Computed properties of Na4Tl2CSe (R-3m)

The starting structure is that of Na2TlSb (Fm-3m), with Sb replaced by equal parts of C and Se in one ordered arrangement.

We optimised the atoms and lattice with plane-wave PBE in VASP, keeping the symmetry. For comparison we relaxed it with the machine-learned potential MACE-MPA-0.

Computing times, on virtual CPUs of a shared server
Method | k-points | One run
PBE (VASP) | 10×10×10 | 2.6 min on 4 CPUs
MACE-MPA-0 | n/a | under 1 s on 1 CPU
One run is the wall time to compute the 8-atom cell from scratch, at fixed geometry with those k-points, plus any analysis of its bands, orbitals and charges, which differs between methods.

A machine-learned potential finds that this structure, once disturbed, distorts and gains at least 146 meV per atom. The formation energy's elemental references include diamond-cubic C.

{"space_group": "R-3m (No. 166, hexagonal axes)", "abc_angstrom": [4.552, 4.552, 34.303], "angles": [90, 90, 120], "sites": [["C", "3b", 0, 0, 0.5], ["Na", "6c", 0, 0, 0.3643], ["Na", "6c", 0, 0, 0.091], ["Se", "3a", 0, 0, 0], ["Tl", "6c", 0, 0, 0.1962]]}

Property | Method and value
Formation energy (eV/atom) | PBE gives 0.186, MACE-MPA-0 gives 0.155
Volume per atom (Å³) | PBE gives 25.65, MACE-MPA-0 gives 24.65

It has no band gap in PBE.

At 0 K, MACE-MPA-0 finds it unstable, with imaginary vibration at the zone centre (down to 55i cm⁻¹). In PBE it is unstable against its elements.